Relaxed structures: VWS2Se2

A uniaxial stress strained a sheet of VWS2Se2 in its plane, at right angles to a shortest lattice vector. Positive strain is tensile. The atoms and the rest of the lattice relaxed, so that the only stress is the imposed one.

A sheet of VWS2Se2, +1% uniaxial strain in its plane, at right angles to a shortest lattice vector, relaxed in PBEsol:
6
Lattice="5.6381 0 0 0 3.2061 0 0 0 16.1738" pbc="T T F"
Se 3.794 0 6.53
Se 0.908 1.603 6.532
V 0.019 0 8.189
W 2.799 1.603 8.196
S 0.898 1.603 9.623
S 3.797 0 9.659

A sheet of VWS2Se2, +2% uniaxial strain in its plane, at right angles to a shortest lattice vector, relaxed in PBEsol:
6
Lattice="5.6939 0 0 0 3.1993 0 0 0 16.1738" pbc="T T F"
Se 3.833 0 6.534
Se 0.919 1.6 6.537
V 0.015 0 8.19
W 2.825 1.6 8.196
S 0.91 1.6 9.618
S 3.835 0 9.655

A sheet of VWS2Se2, +4% uniaxial strain in its plane, at right angles to a shortest lattice vector, relaxed in PBEsol:
6
Lattice="5.8056 0 0 0 3.1868 0 0 0 16.1738" pbc="T T F"
Se 3.908 0 6.543
Se 0.941 1.593 6.545
V 0.012 0 8.19
W 2.875 1.593 8.197
S 3.91 0 9.645
S 0.934 1.593 9.609

A sheet of VWS2Se2, +4% uniaxial strain in its plane, at right angles to a shortest lattice vector, other dimensions held, relaxed in PBEsol:
6
Lattice="5.8056 0 0 0 3.2129 0 0 0 16.1738" pbc="T T F"
Se 3.906 0 6.547
Se 0.94 1.606 6.549
V 0.014 0 8.191
W 2.877 1.606 8.198
S 3.908 0 9.641
S 0.933 1.606 9.605
